Relaxed structures: Cr2GaC

The amount of Pb in Cr2GaC was varied, by putting it in place of one Ga atom in cells of 32 and 16 atoms. In each cell the atoms and the lattice relaxed.

Pb substituting for Ga in Cr2GaC (P63/mmc), 12.5% Pb, spin-polarized, relaxed in PBEsol (our DFT code):
{"group": "P-6m2", "cell": {"a": 5.74, "c": 12.414}, "sites": [["C", "2h", "1/3", "2/3", 0.2569], ["C", "6n", 0.3338, 0.1669, 0.2521], ["Cr", "2g", 0, 0, 0.3356], ["Cr", "2i", "2/3", "1/3", 0.1668], ["Cr", "6n", 0.1706, 0.3411, 0.1719], ["Cr", "6n", 0.5023, 0.0047, 0.3368], ["Ga", "1f", "2/3", "1/3", 0.5], ["Ga", "3j", 0.0047, 0.5024, 0], ["Ga", "3k", 0.1658, 0.3315, 0.5], ["Pb", "1a", 0, 0, 0]]}

Pb substituting for Ga in Cr2GaC (P63/mmc), 12.5% Pb, spin-polarized, relaxed in r2SCAN (our DFT code) (doubtful):
{"group": "P-6m2", "cell": {"a": 5.898, "c": 12.516}, "sites": [["C", "2h", "1/3", "2/3", 0.2567], ["C", "6n", 0.3344, 0.1672, 0.2537], ["Cr", "2g", 0, 0, 0.3355], ["Cr", "2i", "2/3", "1/3", 0.17], ["Cr", "6n", 0.1696, 0.3392, 0.1742], ["Cr", "6n", 0.5011, 0.0022, 0.3368], ["Ga", "1f", "2/3", "1/3", 0.5], ["Ga", "3j", 0.0029, 0.5015, 0], ["Ga", "3k", 0.1654, 0.3308, 0.5], ["Pb", "1a", 0, 0, 0]]}

Pb substituting for Ga in Cr2GaC (P63/mmc), 12.5% Pb, spin-polarized, relaxed in TM (VASP) (doubtful):
{"group": "P-6m2", "cell": {"a": 5.765, "c": 12.517}, "sites": [["C", "2h", "1/3", "2/3", 0.2564], ["C", "6n", 0.3341, 0.1671, 0.2519], ["Cr", "2g", 0, 0, 0.3377], ["Cr", "2i", "2/3", "1/3", 0.164], ["Cr", "6n", 0.1707, 0.3414, 0.1709], ["Cr", "6n", 0.5013, 0.0027, 0.3368], ["Ga", "1f", "2/3", "1/3", 0.5], ["Ga", "3j", 0.0049, 0.5025, 0], ["Ga", "3k", 0.1666, 0.3332, 0.5], ["Pb", "1a", 0, 0, 0]]}

Pb substituting for Ga in Cr2GaC (P63/mmc), 12.5% Pb, spin-polarized, relaxed in HISS (our DFT code) (doubtful):
{"group": "P-6m2", "cell": {"a": 6.043, "c": 13.202}, "sites": [["C", "2h", "1/3", "2/3", 0.2549], ["C", "6n", 0.334, 0.167, 0.2525], ["Cr", "2g", 0, 0, 0.337], ["Cr", "2i", "2/3", "1/3", 0.1668], ["Cr", "6n", 0.1696, 0.3392, 0.1698], ["Cr", "6n", 0.5009, 0.0019, 0.3387], ["Ga", "1f", "2/3", "1/3", 0.5], ["Ga", "3j", 0.0024, 0.5012, 0], ["Ga", "3k", 0.1649, 0.3297, 0.5], ["Pb", "1a", 0, 0, 0]]}

Pb substituting for Ga in Cr2GaC (P63/mmc), 25% Pb, spin-polarized, relaxed in PBEsol (our DFT code):
16
Lattice="2.9115 0 0 -1.4558 2.5215 0 0 0 24.8175" pbc="T T T"
Cr 1.456 0.84 0.755
Pb 0 1.681 3.102
Cr 1.456 0.84 5.449
C 0 0 6.425
Cr 0 1.681 7.45
Ga 1.456 0.84 9.46
Cr 0 1.681 11.473
C 0 0 12.484
Cr 1.456 0.84 13.496
Ga 0 1.681 15.511
Cr 1.456 0.84 17.525
C 0 0 18.538
Cr 0 1.681 19.549
Ga 1.456 0.84 21.562
Cr 0 1.681 23.572
C 0 0 24.597

Pb substituting for Ga in Cr2GaC (P63/mmc), 25% Pb, spin-polarized, relaxed in r2SCAN (our DFT code) (doubtful):
16
Lattice="2.9895 0 0 -1.4948 2.589 0 0 0 25.2097" pbc="T T T"
Cr 1.495 0.863 0.72
Pb 0 1.726 3.151
Cr 1.495 0.863 5.583
C 0 0 6.575
Cr 0 1.726 7.586
Ga 1.495 0.863 9.621
Cr 0 1.726 11.663
C 0 0 12.676
Cr 1.495 0.863 13.671
Ga 0 1.726 15.756
Cr 1.495 0.863 17.841
C 0 0 18.836
Cr 0 1.726 19.849
Ga 1.495 0.863 21.891
Cr 0 1.726 23.926
C 0 0 24.937
